Crystal record: VFeP (F-43m)

VFeP was derived from VFeSb (F-43m) by replacing Sb by P.

How was it computed?
We optimised the atoms and lattice with plane-wave PBEsol in VASP, keeping the symmetry. For comparison we relaxed it with the machine-learned potential PET-OMat-S and rSCAN (GPAW).

Computing times, on virtual CPUs of a shared Intel Xeon server
Method | k-points | One run
PBEsol (VASP) | 9×9×9 | not given
rSCAN (GPAW) | 9×9×9 | 62 s on 2 CPUs
PET-OMat-S | n/a | under 1 s on 1 CPU
One run is the wall time to compute the 3-atom cell from scratch, at fixed geometry with those k-points, plus any analysis of its bands, orbitals and charges, which differs between methods.

The properties listed below are for a state with no moment on Fe. The formation energy's elemental references include orthorhombic P.

Where are the atoms?
The crystal is cubic (F-43m). Its primitive cell in JSON:
{"lattice_angstrom": [[0.0, 2.6416, 2.6416], [2.6416, 0.0, 2.6416], [2.6416, 2.6416, 0.0]], "species": ["V", "Fe", "P"], "fractional": [[0.0, 0.0, 0.0], [0.75, 0.75, 0.75], [0.5, 0.5, 0.5]]}

What does the calculation predict?
Band gap (eV): PBEsol gives 0.28, rSCAN gives 0.57
Formation energy (eV/atom): PBEsol gives −0.802, PET-OMat-S gives −0.700
Volume per atom (Å³): PBEsol gives 12.29, PET-OMat-S gives 12.62, rSCAN gives 12.49
Bulk modulus (GPa): PBEsol gives 235, PET-OMat-S gives 205
Shear modulus (GPa): PBEsol gives 119, PET-OMat-S gives 121
Debye temperature from elasticity (K): PBEsol gives 630, PET-OMat-S gives 637
Highest TO phonon at Γ (cm⁻¹): PBEsol gives 378, PET-OMat-S gives 365

What is known of its stability?
At 0 K, PBEsol finds no imaginary vibration at the zone centre.